Relaxed structures: CaV2O6

In CaV2O6, a fraction x of the V atoms was replaced by Ta. Every composition used one cell of 9 atoms with 2 of these sites, and the atoms and the lattice relaxed.

CaV2O6 (C2/m), relaxed in AM05+U (VASP):
{"group": "C2/m", "cell": {"a": 10.799, "b": 3.667, "c": 7.194, "beta": 100.69}, "sites": [["Ca", "2a", 0, 0, 0], ["O", "4i", 0.1153, 0.5, 0.148], ["O", "4i", 0.1269, 0, 0.7721], ["O", "4i", 0.2358, 0, 0.3959], ["V", "4i", 0.2454, 0.5, 0.3231]]}

CaV2O6 (C2/m), relaxed in PBEsol+U (SIESTA):
{"group": "C2/m", "cell": {"a": 9.944, "b": 3.655, "c": 7.115, "beta": 104.26}, "sites": [["Ca", "2a", 0, 0, 0], ["O", "4i", 0.0802, 0, 0.7201], ["O", "4i", 0.1433, 0.5, 0.1186], ["O", "4i", 0.2473, 0, 0.3953], ["V", "4i", 0.2323, 0, 0.6699]]}

CaTaVO6 (Cm), relaxed in AM05+U (VASP):
{"group": "Cm", "cell": {"a": 10.824, "b": 3.737, "c": 7.428, "beta": 101.01}, "sites": [["Ca", "2a", 0.4981, 0.5, 0.9994], ["O", "2a", 0.1156, 0.5, 0.1302], ["O", "2a", 0.1212, 0, 0.7675], ["O", "2a", 0.2379, 0, 0.4042], ["O", "2a", 0.2596, 0.5, 0.6101], ["O", "2a", 0.3773, 0, 0.8537], ["O", "2a", 0.3905, 0.5, 0.2313], ["Ta", "2a", 0.2495, 0.5, 0.3225], ["V", "2a", 0.2503, 0, 0.6812]]}

CaTa2O6 (C2/m), relaxed in PBEsol+U (SIESTA):
{"group": "C2/m", "cell": {"a": 9.961, "b": 3.812, "c": 7.228, "beta": 116.41}, "sites": [["Ca", "2a", 0, 0, 0], ["O", "4i", 0.0147, 0, 0.6858], ["O", "4i", 0.1623, 0.5, 0.1194], ["O", "4i", 0.2009, 0.5, 0.5662], ["Ta", "4i", 0.178, 0, 0.6251]]}
